Trigonal Pd2Ni3 from first principles

The starting structure is that of Ni (Fm-3m), with 2/5 of the Ni replaced by Pd in one ordered arrangement.

VASP relaxed the cell in PBE, with PBE PAW potentials (Ni, Pd), a 450 eV cutoff, Gaussian smearing of 0.1 eV. That geometry also served for SCAN (VASP). A copy was also relaxed with the machine-learned potential MACE-MPA-0.

Computing times, on virtual CPUs of a shared server
Method | k-points | One run
PBE (VASP) | 15×15×15 | 3.1 min on 12 CPUs
SCAN (VASP) | 15×15×15 | 34 min on 16 CPUs
MACE-MPA-0 | n/a | under 1 s on 1 CPU
One run is the wall time to compute the 5-atom cell from scratch, at fixed geometry with those k-points, plus any analysis of its bands, orbitals and charges, which differs between methods.

The density of states is a broadened average over interpolated bands, and can be 20% or more from the value at the Fermi level itself. Bulk Pd2Ni3 was computed with parallel spins. At its relaxed geometry under PBE, one antiparallel start ends about 80 meV per magnetic atom higher, and no other order was tried.

Formation energy (eV/atom): PBE gives 0.067, MACE-MPA-0 gives 0.074
Spin moment per atom (μB): PBE gives 0.53, SCAN gives 0.65
Volume per atom (Å³): PBE gives 12.90, MACE-MPA-0 gives 12.93
Bulk modulus (GPa): MACE-MPA-0 gives 185
Density of states at E_F (states/eV per atom): PBE gives 1.66, SCAN gives 0.83

It has no band gap in PBE, and the states at the Fermi level are mainly Ni d and Pd d.

At 0 K, MACE-MPA-0 finds no imaginary vibration in a supercell of 80 atoms. In PBE it is unstable against its elements.

The crystal is trigonal (R-3m). Its primitive cell in extended XYZ format, in Å:
5
Lattice="-2.6632 0 0 1.3316 -2.3064 0 1.3316 0.7688 10.4995" pbc="T T T"
Ni 0 -1.538 0.952
Ni 0 0 9.547
Ni 1.332 -0.769 5.25
Pd 0 -1.538 7.392
Pd 0 0 3.108